Relaxed structures: InBNP

Films of InBNP with (010) faces were cut to different thicknesses. Each has the bulk's composition, and bare surfaces. Indices refer to the conventional cell of the ordered crystal (Cm). The in-plane lattice was held at the bulk's, and all atoms relaxed.

InBNP (Cm), relaxed in r2SCAN:
{"group": "Cm", "cell": {"a": 12.915, "b": 3.034, "c": 7.11, "beta": 114.53}, "sites": [["B", "2a", 0.0247, 0, 0.3671], ["B", "2a", 0.4474, 0, 0.696], ["In", "2a", 0.2436, 0.5, 0.422], ["In", "2a", 0.2528, 0, 0.8775], ["N", "2a", 0.0693, 0.5, 0.3509], ["N", "2a", 0.3288, 0, 0.6542], ["P", "2a", 0.0301, 0, 0.682], ["P", "2a", 0.3532, 0.5, 0.2003]]}

InBNP (Cm), relaxed in PBEsol:
{"group": "Cm", "cell": {"a": 12.916, "b": 3.013, "c": 7.088, "beta": 115.1}, "sites": [["B", "2a", 0.025, 0, 0.3665], ["B", "2a", 0.4482, 0, 0.6959], ["In", "2a", 0.243, 0.5, 0.422], ["In", "2a", 0.2526, 0, 0.8773], ["N", "2a", 0.0682, 0.5, 0.3495], ["N", "2a", 0.3295, 0, 0.6571], ["P", "2a", 0.0304, 0, 0.6781], ["P", "2a", 0.3532, 0.5, 0.2035]]}

InBNP (Cm), relaxed in r2SCAN+D3(BJ):
{"group": "Cm", "cell": {"a": 12.915, "b": 3.025, "c": 7.021, "beta": 114.6}, "sites": [["B", "2a", 0.0255, 0, 0.3683], ["B", "2a", 0.4471, 0, 0.6984], ["In", "2a", 0.2431, 0.5, 0.4178], ["In", "2a", 0.2515, 0, 0.8761], ["N", "2a", 0.07, 0.5, 0.3517], ["N", "2a", 0.3283, 0, 0.6535], ["P", "2a", 0.0299, 0, 0.685], ["P", "2a", 0.3546, 0.5, 0.1992]]}

The (010) surface of InBNP (Cm), 4.5 Å film, relaxed in r2SCAN:
24
Lattice="11.8836 -0.0564 0 -1.0089 7.0323 0 0 0 16.0134" pbc="T T F"
P 6.988 5.603 6.056
P 5.619 0.686 6.163
In 8.495 1.044 6.333
In 3.154 0.74 6.416
N 1.47 5.721 6.422
N 9.892 2.53 6.662
B 5.272 5.946 6.849
B 0.252 5.685 6.931
B 6.072 1.38 8.007
N 7.27 2.059 8.007
P 1.735 2.169 8.007
B 10.038 2.469 8.007
In 8.074 4.134 8.007
In 2.652 4.558 8.007
N 4.679 5.323 8.007
P 10.661 5.696 8.007
B 0.252 5.685 9.083
B 5.272 5.946 9.164
N 9.892 2.53 9.351
In 3.154 0.74 9.597
N 1.47 5.721 9.591
In 8.495 1.044 9.68
P 5.619 0.686 9.85
P 6.988 5.603 9.957

The (010) surface of InBNP (Cm), 4.5 Å film, relaxed in PBEsol:
24
Lattice="11.808 0.0016 0 -0.9682 7.021 0 0 0 16.0134" pbc="T T F"
P 6.995 5.636 6.065
P 5.599 0.699 6.163
In 8.448 1.083 6.349
In 3.135 0.757 6.428
N 1.49 5.73 6.418
N 9.841 2.58 6.654
B 0.271 5.695 6.947
B 5.278 5.962 6.855
B 6.03 1.386 8.007
N 7.217 2.1 8.007
P 1.699 2.184 8.007
B 9.989 2.523 8.007
In 8.057 4.162 8.007
In 2.655 4.567 8.007
N 4.68 5.327 8.007
P 10.588 5.74 8.007
B 0.271 5.695 9.066
B 5.278 5.962 9.158
N 9.841 2.58 9.36
In 3.135 0.757 9.586
N 1.49 5.73 9.596
In 8.448 1.083 9.665
P 5.599 0.699 9.851
P 6.995 5.636 9.949

The (010) surface of InBNP (Cm), 6.0 Å film, relaxed in r2SCAN:
32
Lattice="11.8836 -0.0564 0 -1.0089 7.0323 0 0 0 17.5201" pbc="T T F"
P 6.681 5.756 5.921
P 5.508 0.954 6.17
In 8.844 0.835 6.522
In 3.032 0.936 6.515
N 1.187 5.988 6.501
B -0.021 5.73 6.945
B 5.067 6.222 6.926
N 10.709 1.356 7.01
In 7.966 4.431 7.697
B 6.238 1.772 7.845
N 7.617 2.206 7.816
P 1.479 2.347 7.814
In 2.369 4.804 7.95
N 4.438 5.5 7.971
P 10.562 5.17 8.108
B 11.264 1.77 8.167
P 5.125 1.683 9.412
B 4.818 5.315 9.353
N 10.885 1.956 9.549
In 8.815 1.26 9.57
B -0.209 5.317 9.675
N 1.171 5.75 9.704
P 6.916 5.835 9.706
In 2.529 0.943 9.823
N 4.263 4.9 10.51
B 6.425 2.186 10.575
B -0.371 2.735 10.594
N 7.634 2.444 11.019
In 2.397 4.379 10.998
In 8.469 4.424 11.005
P 10.946 4.442 11.35
P 1.243 2.268 11.599

The (010) surface of InBNP (Cm), 6.0 Å film, relaxed in PBEsol:
32
Lattice="11.808 0.0016 0 -0.9682 7.021 0 0 0 17.5201" pbc="T T F"
P 6.665 5.796 5.939
P 5.478 0.963 6.151
In 3.01 0.963 6.534
N 1.181 6.019 6.521
In 8.836 0.846 6.559
B 5.055 6.249 6.948
N 10.718 1.376 6.979
B -0.03 5.756 6.977
In 7.934 4.459 7.707
B 6.202 1.787 7.82
N 7.578 2.244 7.794
P 1.459 2.374 7.828
In 2.36 4.832 7.956
N 4.428 5.516 7.991
P 10.506 5.182 8.145
B 11.242 1.82 8.156
P 5.086 1.671 9.375
B 4.854 5.33 9.364
N 10.816 2.006 9.529
In 8.748 1.322 9.564
B -0.186 5.297 9.701
N 1.19 5.754 9.727
P 6.879 5.885 9.693
In 2.514 0.947 9.814
B 6.358 2.246 10.544
N 4.33 4.886 10.541
B -0.365 2.738 10.572
N 7.569 2.509 10.999
In 2.448 4.356 10.961
In 8.43 4.474 10.986
P 10.898 4.474 11.369
P 1.245 2.285 11.581

The (010) surface of InBNP (Cm), 7.5 Å film, relaxed in r2SCAN:
40
Lattice="11.8836 -0.0564 0 -1.0089 7.0323 0 0 0 19.0268" pbc="T T F"
P 6.568 5.699 5.894
P 5.514 0.9 6.291
N 1.266 5.944 6.33
In 3.016 0.925 6.412
In 8.791 0.768 6.48
B 0.058 5.649 6.76
N 10.624 1.453 6.92
B 5.06 6.161 7.078
In 8.038 4.397 7.554
P 1.433 2.381 7.658
N 7.623 2.201 7.809
B 6.234 1.817 7.912
In 2.376 4.8 7.883
P 10.639 5.106 7.916
B 11.156 1.715 8.129
N 4.457 5.497 8.201
In 2.731 1.092 9.513
In 8.721 1.312 9.513
N 10.841 1.73 9.513
P 5.192 1.905 9.513
B -0.184 5.495 9.513
B 5.072 5.514 9.513
N 1.235 5.84 9.513
P 7.095 5.763 9.513
N 4.457 5.497 10.826
B 11.156 1.715 10.898
B 6.234 1.817 11.115
In 2.376 4.8 11.143
P 10.639 5.106 11.111
N 7.623 2.201 11.218
P 1.433 2.381 11.369
In 8.038 4.397 11.473
B 5.06 6.161 11.948
N 10.624 1.453 12.107
B 0.058 5.649 12.267
In 8.791 0.768 12.546
In 3.016 0.925 12.614
P 5.514 0.9 12.736
N 1.266 5.944 12.697
P 6.568 5.699 13.133

The (010) surface of InBNP (Cm), 7.5 Å film, relaxed in PBEsol:
40
Lattice="11.808 0.0016 0 -0.9682 7.021 0 0 0 19.0268" pbc="T T F"
P 6.551 5.761 5.903
P 5.484 0.925 6.294
N 1.255 5.969 6.336
In 2.986 0.945 6.443
In 8.797 0.786 6.535
B 0.047 5.656 6.777
N 10.644 1.468 6.919
B 5.05 6.193 7.094
In 7.985 4.43 7.564
P 1.396 2.411 7.678
N 7.59 2.238 7.811
B 6.205 1.832 7.913
In 2.356 4.831 7.895
P 10.591 5.052 7.926
B 11.189 1.795 8.128
N 4.435 5.504 8.199
In 2.709 1.102 9.513
In 8.714 1.361 9.513
N 10.819 1.791 9.513
P 5.163 1.909 9.513
B -0.196 5.488 9.513
B 5.048 5.535 9.513
P 7.058 5.811 9.513
N 1.219 5.868 9.513
N 4.435 5.504 10.827
B 11.189 1.795 10.899
B 6.205 1.832 11.114
In 2.356 4.831 11.132
P 10.591 5.052 11.101
N 7.59 2.238 11.216
P 1.396 2.411 11.349
In 7.985 4.43 11.463
B 5.05 6.193 11.933
N 10.644 1.468 12.107
B 0.047 5.656 12.25
In 8.797 0.786 12.492
In 2.986 0.945 12.584
P 5.484 0.925 12.733
N 1.255 5.969 12.691
P 6.551 5.761 13.124

The (010) surface of InBNP (Cm), 7.5 Å film, relaxed in r2SCAN+D3(BJ):
40
Lattice="11.8683 -0.0037 0 -0.9768 6.946 0 0 0 19.0268" pbc="T T F"
P 6.593 5.641 5.892
P 5.506 0.928 6.288
N 1.292 5.875 6.327
In 3.013 0.939 6.412
In 8.784 0.792 6.474
B 0.083 5.585 6.757
N 10.607 1.498 6.918
B 5.086 6.105 7.077
In 8.073 4.371 7.556
P 1.425 2.366 7.666
N 7.616 2.199 7.814
B 6.225 1.829 7.914
In 2.408 4.749 7.888
P 10.65 5.111 7.92
B 11.135 1.751 8.13
N 4.483 5.445 8.201
In 2.733 1.095 9.513
In 8.709 1.313 9.513
N 10.822 1.757 9.513
P 5.184 1.918 9.513
B -0.155 5.44 9.513
B 5.098 5.46 9.513
P 7.114 5.708 9.513
N 1.264 5.783 9.513
N 4.483 5.445 10.826
B 11.135 1.751 10.897
B 6.225 1.829 11.113
In 2.408 4.749 11.139
P 10.65 5.111 11.107
N 7.616 2.199 11.213
P 1.425 2.366 11.361
In 8.073 4.371 11.471
B 5.086 6.105 11.95
N 10.607 1.498 12.109
B 0.083 5.585 12.27
In 8.784 0.792 12.552
In 3.013 0.939 12.615
P 5.506 0.928 12.739
N 1.292 5.875 12.7
P 6.593 5.641 13.134
